Computed properties of V2SeTe (C2/m)

V2SeTe was modelled from V2SeS (C2/m; itself made from VSe by substitution) by replacing S by Te.

Structure relaxed by PBEsol in the program VASP. Also run on that structure: LAK (VASP) and PW91 (GPAW). Relaxed separately: the machine-learned potential MACE-MPA-0.

Computing times, on virtual CPUs of a shared server
Method | k-points | One run
PBEsol (VASP) | 11×7×11 | not given
PW91 (GPAW) | 11×7×11 | 13 min on 8 CPUs
LAK (VASP) | 11×7×11 | not given
MACE-MPA-0 | n/a | under 1 s on 1 CPU
One run is the wall time to compute the 8-atom cell from scratch, at fixed geometry with those k-points, plus any analysis of its bands, orbitals and charges, which differs between methods.

An atom moved by 0.8 Å as the cell relaxed, so its bonds may not be those that it was built with. The density of states is a broadened average over interpolated bands, and can be 20% or more from the value at the Fermi level itself. Bulk V2SeTe was computed with parallel spins. At its relaxed geometry under PBEsol, one antiparallel start ends about 25 meV per magnetic atom higher, and no other order was tried.

The crystal is monoclinic (C2/m). Its primitive cell in POSCAR format:
V2SeTe
1.0
3.7718 0 0
0 6.4514 -0.03
-1.8859 -3.199 5.9447
Te V Se
2 4 2
Direct
0.6402 0.9783 0.2803
0.3598 0.0217 0.7197
0 0 0
0.7417 0.6759 0.4835
0.5 0.5 0
0.2583 0.3241 0.5165
0.1138 0.4461 0.2277
0.8862 0.5539 0.7723

At 0 K, MACE-MPA-0 finds it unstable, with imaginary vibration at the zone centre (down to 48i cm⁻¹).

Formation energy (eV/atom): PBEsol gives −0.333, MACE-MPA-0 gives −0.352
Spin moment per atom (μB): PBEsol gives 0.82, LAK gives 0.94, PW91 gives 0.84
Volume per atom (Å³): PBEsol gives 18.04, MACE-MPA-0 gives 18.92
Bulk modulus (GPa): MACE-MPA-0 gives 64
Density of states at E_F (states/eV per atom): PBEsol gives 1.06, LAK gives 0.30, PW91 gives 0.97

It has no band gap in PBEsol, and the states at the Fermi level are mainly V d.